Relaxed structures: C

One point defect at a time was put into pure C: C vacancy; H interstitial. The perfect cell has 54 atoms. Its lattice was held, and the atoms relaxed.

A neutral H interstitial in C (Fd-3m), 54-atom cell, spin-polarized, relaxed in PBEsol:
55
Lattice="-3.7694 -3.7694 5.3307 -3.7694 3.7694 5.3307 -7.5388 0 0" pbc="T T T"
C -2.57 -0.007 0.028
H -0.632 -0.02 0.44
C -6.228 -0.008 0.858
C -3.802 -0.006 0.89
C -1.548 -0.01 1.092
C -1.305 -1.272 1.816
C -6.289 1.243 1.766
C -3.782 1.252 1.786
C -1.306 1.253 1.814
C -7.546 -1.259 2.657
C -5.038 -1.266 2.674
C -2.531 -1.281 2.686
C -7.55 1.237 2.661
C -5.036 1.251 2.668
C -2.53 1.26 2.689
C -7.526 2.505 3.546
C -2.498 2.494 3.531
C -7.542 -0.013 3.554
C -5.035 -0.005 3.559
C -2.526 -0.011 3.565
C -5.018 2.511 3.56
C -8.778 -2.517 4.435
C -3.722 -2.515 4.404
C -8.801 -0.007 4.442
C -6.287 -0.009 4.445
C -3.778 -0.007 4.449
C -8.78 2.501 4.43
C -3.723 2.497 4.404
C -6.278 -2.525 4.453
C -6.277 2.507 4.456
C -11.303 -1.276 5.33
C -8.795 -1.264 5.326
C -6.286 -1.266 5.331
C -6.286 1.247 5.333
C -11.306 1.26 5.332
C -8.789 1.25 5.327
C -8.766 3.76 5.324
C -10.05 -1.266 6.219
C -7.545 -1.269 6.22
C -5.03 -1.279 6.217
C -10.05 1.248 6.213
C -7.542 1.25 6.226
C -5.033 1.262 6.218
C -12.555 -0.009 7.097
C -10.047 -0.007 7.102
C -7.533 -0.012 7.105
C -10.056 2.507 7.092
C -7.556 2.505 7.117
C -11.299 -0.006 7.988
C -8.793 -0.014 7.992
C -6.269 -0.005 7.982
C -11.298 1.25 8.879
C -8.787 1.234 8.888
C -13.802 1.26 8.867
C -14.789 -0.01 10.456
